Monoclinic Ba2FeNiF8 from first principles

This crystal was modelled from BaNiF4 (Cmc21) by replacing 50% of the Ni by Fe in an ordered pattern.

How was it computed?
The geometry is from PBEsol (VASP, 520 eV cutoff) under symmetry constraints. Values from the machine-learned potential PET-OMat-S follow a separate relaxation.

Computing times, on virtual CPUs of a shared server
Method | k-points | One run
PBEsol (VASP) | 9×9×6 | 28 min on 16 CPUs
PET-OMat-S | n/a | under 1 s on 1 CPU
One run is the wall time to compute the 12-atom cell from scratch, at fixed geometry with those k-points, plus any analysis of its bands, orbitals and charges, which differs between methods.

The density of states is a broadened average over interpolated bands, and can be 20% or more from the value at the Fermi level itself. The orbitals' densities at the program's own Fermi level add up to more than the PBEsol density of states. Two such values in three are over 10% too low, and some by half. PBEsol often misses the gap of magnetic compounds like this one. The spins were started parallel, and another order may lie lower.

Where are the atoms?
The crystal is monoclinic (Cm). Its primitive cell in fractional coordinates:
a, b, c = 7.581, 7.581, 5.725 Å; α, β, γ = 90.53°, 89.47°, 147.86°
F 0.8314 0.1686 0.2784
F 0.5806 0.4194 0.4912
F 0.9698 0.0302 0.6723
F 0.0304 0.9696 0.1716
F 0.8008 0.1992 0.8059
F 0.2011 0.7989 0.2968
F 0.1689 0.8311 0.7751
F 0.4186 0.5814 0.0005
Fe 0.9136 0.0864 0.0029
Ni 0.0892 0.9108 0.4991
Ba 0.646 0.354 0.0432
Ba 0.3497 0.6503 0.5437

What does the calculation predict?
Property | PBEsol | PET-OMat-S
Formation energy (eV/atom) | −2.849 | n/a
Spin moment per atom (μB) | 0.50 | n/a
Volume per atom (Å³) | 14.58 | 15.75
Bulk modulus (GPa) | n/a | 57
Density of states within 0.4 eV of E_F (states/eV per atom) | 0.32 | n/a

It has no band gap in PBEsol, and the states at the Fermi level are mainly Fe d.

What is known of its stability?
At 0 K, PET-OMat-S finds no imaginary vibration in a supercell of 24 atoms.